Computed properties of MgHg3Zn4S8 (R3m)

MgHg3Zn4S8 was modelled from HgZnS2 (R3m) by replacing 25% of the Hg by Mg in an ordered pattern.

Method
r2SCAN: meta-GGA DFT (VASP), gave the structure
HSE06@PBE: hybrid DFT (GPAW), at the r2SCAN geometry
PBEsol: plane-wave DFT (VASP), relaxed for itself

Computing times, on virtual CPUs of a shared Intel Xeon server
Method | k-points | One run
r2SCAN (VASP) | 5×5×5 | not given
PBEsol (VASP) | 5×5×5 | not given
GLLB-SC (GPAW) | 5×5×5 | 68 s on 8 CPUs
HSE06@PBE (GPAW) | 3×3×3 | 6.6 min on 6 CPUs
One run is the wall time to compute the 16-atom cell from scratch, at fixed geometry with those k-points, plus any analysis of its bands, orbitals and charges, which differs between methods.

Spin-orbit coupling is left out of the properties listed below, though the crystal holds Hg. The formation energy's elemental references include the S8 molecule.

Properties
Property | r2SCAN | HSE06@PBE | PBEsol
Band gap (eV) | 1.25 | 1.81 | 0.79
Formation energy (eV/atom) | −0.738 | n/a | −0.618
Volume per atom (Å³) | 22.22 | n/a | 21.83
Harmonic-mean electron mass (m_e) | 0.141 | n/a | 0.104
Harmonic-mean hole mass (m_e) | 0.36 | n/a | 0.28

In r2SCAN the gap is direct in this ordered cell; the valence edge is mainly S p; the conduction edge is mainly S s and Hg s.

Stability
At 0 K, the machine-learned potential PET-OMAD-S finds no imaginary vibration at the zone centre.

Structure
The crystal is trigonal (R3m). Its primitive cell in POSCAR format:
MgHg3Zn4S8
1.0
-3.9524 -6.8457 0
-7.9048 0 0
-3.9524 2.2819 -6.5711
S Zn Mg Hg
8 4 1 3
Direct
0.8733 0.2534 0.62
0.8685 0.763 0.6055
0.3685 0.263 0.6055
0.3685 0.763 0.6055
0.371 0.7408 0.1474
0.3839 0.2323 0.1516
0.8882 0.7408 0.1474
0.8882 0.2236 0.1474
0.5028 0.4984 0.5004
0.5007 0.9986 0.5021
0.9988 0.4984 0.5004
0.9988 0.0024 0.5004
0.9993 0.0014 0.9979
0.9941 0.5082 0.9895
0.4977 0.0046 0.9895
0.4977 0.5082 0.9895